Relaxed structures: GdScO3

In GdScO3, every Sc atom was replaced by Al or La. Each began in the structure of GdScO3, and the atoms and the lattice relaxed within its symmetry.

GdScO3 (P3m1), spin-polarized, unstable to distortion according to a learned potential, relaxed in LDA (VASP):
{"group": "P3m1", "cell": {"a": 3.528, "c": 5.596}, "sites": [["Gd", "1c", "2/3", "1/3", 0.2256], ["O", "1a", 0, 0, 0.3722], ["O", "1b", "1/3", "2/3", 0.9973], ["O", "1c", "2/3", "1/3", 0.6715], ["Sc", "1a", 0, 0, 0.7334]]}

GdLaO3 (P3m1), spin-polarized, relaxed in LDA (VASP):
{"group": "P3m1", "cell": {"a": 3.787, "c": 5.845}, "sites": [["Gd", "1c", "2/3", "1/3", 0.2558], ["La", "1a", 0, 0, 0.7672], ["O", "1a", 0, 0, 0.3399], ["O", "1b", "1/3", "2/3", 0.0011], ["O", "1c", "2/3", "1/3", 0.636]]}

GdAlO3 (P3m1), held on the lattice of GdScO3, spin-polarized, relaxed in LDA (VASP):
{"group": "P3m1", "cell": {"a": 3.528, "c": 5.596}, "sites": [["Al", "1a", 0, 0, 0.6993], ["Gd", "1c", "2/3", "1/3", 0.1907], ["O", "1a", 0, 0, 0.3842], ["O", "1b", "1/3", "2/3", 0.0124], ["O", "1c", "2/3", "1/3", 0.7134]]}
